Trigonal Fe2Pd3 from first principles

Fe2Pd3 was derived from Fe2Ni3 (R-3m; itself made from Ni by substitution) by replacing Ni by Pd.

How was it computed?
Structure relaxed by LDA in the program VASP. Also run on that structure: r2SCAN+rVV10 (VASP) and all-electron PW91 (FLEUR). Relaxed separately: the machine-learned potential PET-OMat-S.

Computing times, on virtual CPUs of a shared server
Method | k-points | One run
LDA (VASP) | 17×17×17 | not given
PW91 (FLEUR) | 17×17×17 | 23 min on 8 CPUs
r2SCAN+rVV10 (VASP) | 17×17×17 | not given
PET-OMat-S | n/a | under 1 s on 1 CPU
One run is the wall time to compute the 5-atom cell from scratch, at fixed geometry with those k-points, plus any analysis of its bands, orbitals and charges, which differs between methods.

A machine-learned potential finds that this structure, once disturbed, distorts and gains at least 10 meV per atom. The density of states is a broadened average over interpolated bands, and can be 20% or more from the value at the Fermi level itself. The spins were started parallel, and another order may lie lower.

Where are the atoms?
The crystal is trigonal (R-3m). Its primitive cell in fractional coordinates:
a, b, c = 2.688, 2.688, 10.609 Å; α, β, γ = 97.28°, 97.28°, 60°
Fe 0.1964 0.1964 0.5893
Fe 0.8036 0.8036 0.4107
Pd 0 0 0
Pd 0.5941 0.5941 0.7822
Pd 0.4059 0.4059 0.2178

What does the calculation predict?
Property | LDA | PET-OMat-S | r2SCAN+rVV10 | PW91
Formation energy (eV/atom) | 0.069 | −0.013 | n/a | n/a
Spin moment per atom (μB) | 1.27 | n/a | 1.37 | 1.32
Volume per atom (Å³) | 13.13 | 14.21 | n/a | n/a
Density of states at E_F (states/eV per atom) | 1.27 | n/a | 0.73 | 1.08

It has no band gap in LDA, and the states at the Fermi level are mainly Fe d and Pd d. In Quantum ESPRESSO, LDA converged to another spin state.

What is known of its stability?
At 0 K, PET-OMat-S finds it unstable against strain. In LDA it is unstable against its elements.